Tetragonal TaRuW2Mo2 from first principles

This crystal was modelled from TaW3Mo2 (P4/mmm; itself made from Mo by substitution) by replacing 33.3% of the W by Ti in an ordered pattern, then replacing Ti by Ru.

The geometry is from r2SCAN (our DFT code, 500 eV cutoff) under symmetry constraints. Single-point runs followed with the hybrid HSEsol (our DFT code). Values from the hybrid HSE06 (our DFT code) and the machine-learned potential PET-OMat-S follow a separate relaxation.

Computing times, on virtual CPUs of a shared AMD EPYC server
Method | k-points | One run
r2SCAN (our DFT code) | 7×7×7 | 82 s on 1 CPU
r2SCAN (GPAW) | 7×7×7 | not given
rMS-RPBEl (VASP) | 7×7×7 | not given
r2SCAN+D3(BJ)-ATM (our DFT code) | 7×7×7 | 61 s on 1 CPU
HSEsol (our DFT code) | 7×7×7 | 66 s on 12 CPUs
HSE06 (our DFT code) | 7×7×7 | 79 s on 12 CPUs
PET-OMat-S | n/a | under 1 s on 1 CPU
One run is the wall time to compute the 12-atom cell from scratch, at fixed geometry with those k-points, plus any analysis of its bands, orbitals and charges, which differs between methods.

HSE06 tends to make a metal's bands too wide and its moments too large, so a GGA is often nearer to measurement. HSEsol tends to make a metal's bands too wide and its moments too large, so a GGA is often nearer to measurement. HSEsol is HSE06's screened hybrid on PBEsol in place of PBE. The density of states is a broadened average over interpolated bands, and can be 20% or more from the value at the Fermi level itself.

The crystal is tetragonal (I4/mmm). Its primitive cell in extended XYZ format, in Å:
12
Lattice="-3.1541 3.1541 0 -3.1541 -3.1541 0 3.1541 0 9.5222" pbc="T T T"
Mo -1.577 -1.577 1.618
Mo -1.577 1.577 1.618
Mo -1.577 -1.577 7.904
Mo -1.577 1.577 7.904
Ta 0 0 0
Ta -3.154 0 0
Ru 0 0 3.186
Ru -3.154 0 6.336
W -3.154 0 3.202
W -1.577 -1.577 4.761
W -1.577 1.577 4.761
W 0 0 6.321

Property | Method and value
Formation energy (eV/atom) | r2SCAN gives 0.057, HSE06 gives 0.065, PET-OMat-S gives 0.046
Volume per atom (Å³) | r2SCAN gives 15.79, HSE06 gives 15.63, PET-OMat-S gives 16.02
Bulk modulus (GPa) | PET-OMat-S gives 251
Density of states within 0.4 eV of E_F (states/eV per atom) | r2SCAN gives 0.90, HSE06 gives 0.71, HSEsol gives 0.72

It has no band gap in r2SCAN, and the states at the Fermi level are mainly Mo d, W d and Ru d. It has none in HSEsol or HSE06 either.

At 0 K, PET-OMat-S finds no imaginary vibration in a supercell of 48 atoms. In r2SCAN it is unstable against its elements.